Orthorhombic ScMoGa2 from first principles

ScMoGa2 was modelled from ScNbGa2 (Pmm2; itself made from HfZr by substitution) by replacing Nb by Mo.

The geometry is from PBEsol (VASP, 450 eV cutoff) under symmetry constraints. Single-point runs followed with r2SCAN (VASP). Values from the machine-learned potential PET-OMAD-S follow a separate relaxation.

Computing times, on virtual CPUs of a shared server
Method | k-points | One run
PBEsol (VASP) | 13×8×7 | 2.1 min on 2 CPUs
r2SCAN (VASP) | 13×8×7 | 5.8 min on 2 CPUs
PET-OMAD-S | n/a | under 1 s on 1 CPU
One run is the wall time to compute the 4-atom cell from scratch, at fixed geometry with those k-points, plus any analysis of its bands, orbitals and charges, which differs between methods.

The density of states is a broadened average over interpolated bands, and can be 20% or more from the value at the Fermi level itself. The Fermi velocity is from interpolated bands, which at times puts it 10 to 20% too low.

The crystal is orthorhombic (Pmm2). Its primitive cell in fractional coordinates:
a, b, c = 2.853, 4.487, 5.221 Å; α, β, γ = 90°, 90°, 90°
Sc 0 0.5 0.6699
Ga 0 0 0.0167
Ga 0.5 0 0.4699
Mo 0.5 0.5 0.1768

At 0 K, PET-OMAD-S finds it unstable against strain.

Property | Method and value
Formation energy (eV/atom) | PBEsol gives −0.204, PET-OMAD-S gives −0.229
Volume per atom (Å³) | PBEsol gives 16.71, PET-OMAD-S gives 16.60
Density of states at E_F (states/eV per atom) | PBEsol gives 0.70, r2SCAN gives 0.59
Mean Fermi velocity (10⁵ m/s) | PBEsol gives 3.1, r2SCAN gives 3.4

It has no band gap in PBEsol, and the states at the Fermi level are mainly Mo d and Sc d.